Relaxed structures: AuCuSnBi

A uniaxial stress strained AuCuSnBi along [010]. Positive strain is tensile. Indices refer to the conventional cell of the ordered crystal (P2/m). On the hexagonal axes of the simpler crystal in which Sn and Bi aren't told apart, [010] is of the type <11-20>. The atoms and the rest of the lattice relaxed, so that the only stress is the imposed one.

AuCuSnBi (P2/m), -1.6% uniaxial strain along [010], relaxed in PBE (Quantum ESPRESSO) (doubtful):
{"group": "P2/m", "cell": {"a": 5.365, "b": 4.375, "c": 7.782, "beta": 90.28}, "sites": [["Au", "1d", 0.5, 0, 0], ["Au", "1h", 0.5, 0.5, 0.5], ["Bi", "2m", 0.2249, 0, 0.6717], ["Cu", "1a", 0, 0, 0], ["Cu", "1f", 0, 0.5, 0.5], ["Sn", "2n", 0.2352, 0.5, 0.1689]]}

AuCuSnBi (P2/m), -0.8% uniaxial strain along [010], relaxed in PBE (Quantum ESPRESSO) (doubtful):
{"group": "P2/m", "cell": {"a": 5.361, "b": 4.411, "c": 7.739, "beta": 90.1}, "sites": [["Au", "1d", 0.5, 0, 0], ["Au", "1h", 0.5, 0.5, 0.5], ["Bi", "2m", 0.225, 0, 0.6702], ["Cu", "1a", 0, 0, 0], ["Cu", "1f", 0, 0.5, 0.5], ["Sn", "2n", 0.2348, 0.5, 0.1673]]}

AuCuSnBi (P2/m), +0.8% uniaxial strain along [010], relaxed in PBE (Quantum ESPRESSO) (doubtful):
{"group": "P2/m", "cell": {"a": 5.342, "b": 4.482, "c": 7.665, "beta": 90.27}, "sites": [["Au", "1d", 0.5, 0, 0], ["Au", "1h", 0.5, 0.5, 0.5], ["Bi", "2m", 0.2257, 0, 0.3325], ["Cu", "1a", 0, 0, 0], ["Cu", "1f", 0, 0.5, 0.5], ["Sn", "2n", 0.2346, 0.5, 0.8354]]}

AuCuSnBi (P2/m), +1.6% uniaxial strain along [010], relaxed in PBE (Quantum ESPRESSO) (doubtful):
{"group": "P2/m", "cell": {"a": 5.335, "b": 4.517, "c": 7.632, "beta": 90.38}, "sites": [["Au", "1d", 0.5, 0, 0], ["Au", "1h", 0.5, 0.5, 0.5], ["Bi", "2m", 0.2259, 0, 0.3339], ["Cu", "1a", 0, 0, 0], ["Cu", "1f", 0, 0.5, 0.5], ["Sn", "2n", 0.2345, 0.5, 0.8369]]}

AuCuSnBi (P2/m), +1.6% uniaxial strain along [010], other dimensions held, relaxed in PBE (Quantum ESPRESSO) (doubtful):
{"group": "P2/m", "cell": {"a": 5.352, "b": 4.517, "c": 7.7, "beta": 90.09}, "sites": [["Au", "1d", 0.5, 0, 0], ["Au", "1h", 0.5, 0.5, 0.5], ["Bi", "2m", 0.2261, 0, 0.3329], ["Cu", "1a", 0, 0, 0], ["Cu", "1f", 0, 0.5, 0.5], ["Sn", "2n", 0.2349, 0.5, 0.8358]]}
